Orthorhombic Ta3W6Nb2Mo from first principles

Ta3W6Nb2Mo was derived from TaW2Mo (Immm) by replacing 66.7% of the Mo by Nb in an ordered pattern.

Method
Structure relaxed by r2SCAN in a DFT program. Relaxed separately: PBEsol and the machine-learned potential PET-OMat-S.

Computing times, on virtual CPUs of a shared AMD EPYC server
Method | k-points | One run
r2SCAN | 7×7×7 | 1.9 min on 1 CPU
PBEsol | 7×7×7 | 71 s on 1 CPU
r2SCAN+D3(BJ)-ATM+SOC | 7×7×7 | 76 s on 4 CPUs
PET-OMat-S | n/a | under 1 s on 1 CPU
One run is the wall time to compute the 12-atom cell from scratch, at fixed geometry with those k-points, plus any analysis of its bands, orbitals and charges, which differs between methods.

The density of states is a broadened average over interpolated bands, and can be 20% or more from the value at the Fermi level itself.

Properties
Property | r2SCAN | PBEsol | PET-OMat-S
Formation energy (eV/atom) | −0.080 | −0.087 | −0.071
Volume per atom (Å³) | 16.58 | 16.29 | 16.88
Bulk modulus (GPa) | n/a | 267 | 242
Density of states within 0.4 eV of E_F (states/eV per atom) | 0.60 | 0.58 | n/a
Shear modulus (GPa) | n/a | 104 | 81
Debye temperature from elasticity (K) | n/a | 332 | 296

It has no band gap in r2SCAN, and the states at the Fermi level are mainly W d and Ta d.

Stability
At 0 K, r2SCAN finds no imaginary vibration at the zone centre. Its r2SCAN energy of mixing from TaW2Mo and TaW2Nb in the Immm structure is −6 meV/atom.

Structure
data_Ta3W6Nb2Mo
_symmetry_space_group_name_H-M 'Immm'
_symmetry_Int_Tables_number 71
_cell_length_a 4.525
_cell_length_b 9.107
_cell_length_c 9.655
_cell_angle_alpha 90
_cell_angle_beta 90
_cell_angle_gamma 90
loop_
_atom_site_label
_atom_site_fract_x
_atom_site_fract_y
_atom_site_fract_z
Nb1 0.5 0 0.1669
Mo1 0 0.5 0
Ta1 0 0 0
Ta2 0 0 0.336
W1 0.5 0.2489 0
W2 0 0.2532 0.1659